Relaxed structures: V5C2N3

In V5C2N3 at 8 GPa, every V atom was replaced by Zr or Ta. Each began in the structure of V5C2N3, and the atoms and the lattice relaxed at 8 GPa within its symmetry.

V5C2N3 (R-3m), at 8 GPa, relaxed in r2SCAN (VASP):
{"group": "R-3m", "cell": {"a": 2.887, "c": 35.657}, "sites": [["C", "6c", 0, 0, 0.4001], ["N", "3a", 0, 0, 0], ["N", "6c", 0, 0, 0.1997], ["V", "3b", 0, 0, 0.5], ["V", "6c", 0, 0, 0.0983], ["V", "6c", 0, 0, 0.2983]]}

V5C2N3 (R-3m), at 8 GPa, relaxed in LDA (SIESTA):
{"group": "R-3m", "cell": {"a": 2.855, "c": 35.188}, "sites": [["C", "6c", 0, 0, 0.4002], ["N", "3a", 0, 0, 0], ["N", "6c", 0, 0, 0.1998], ["V", "3b", 0, 0, 0.5], ["V", "6c", 0, 0, 0.0989], ["V", "6c", 0, 0, 0.2987]]}

Zr5C2N3 (R-3m), at 8 GPa, relaxed in PBEsol (VASP):
{"group": "R-3m", "cell": {"a": 3.226, "c": 39.45}, "sites": [["C", "6c", 0, 0, 0.4002], ["N", "3a", 0, 0, 0], ["N", "6c", 0, 0, 0.1989], ["Zr", "3b", 0, 0, 0.5], ["Zr", "6c", 0, 0, 0.1002], ["Zr", "6c", 0, 0, 0.2994]]}

Zr5C2N3 (R-3m), at 8 GPa, relaxed in LDA (SIESTA):
{"group": "R-3m", "cell": {"a": 3.211, "c": 39.276}, "sites": [["C", "6c", 0, 0, 0.4002], ["N", "3a", 0, 0, 0], ["N", "6c", 0, 0, 0.1989], ["Zr", "3b", 0, 0, 0.5], ["Zr", "6c", 0, 0, 0.1002], ["Zr", "6c", 0, 0, 0.2994]]}

Ta5C2N3 (R-3m), at 8 GPa, relaxed in r2SCAN (VASP):
{"group": "R-3m", "cell": {"a": 3.102, "c": 38.468}, "sites": [["C", "6c", 0, 0, 0.4002], ["N", "3a", 0, 0, 0], ["N", "6c", 0, 0, 0.1999], ["Ta", "3b", 0, 0, 0.5], ["Ta", "6c", 0, 0, 0.098], ["Ta", "6c", 0, 0, 0.2976]]}

Ta5C2N3 (R-3m), at 8 GPa, relaxed in LDA (SIESTA):
{"group": "R-3m", "cell": {"a": 3.07, "c": 37.794}, "sites": [["C", "6c", 0, 0, 0.4003], ["N", "3a", 0, 0, 0], ["N", "6c", 0, 0, 0.1997], ["Ta", "3b", 0, 0, 0.5], ["Ta", "6c", 0, 0, 0.0987], ["Ta", "6c", 0, 0, 0.2981]]}
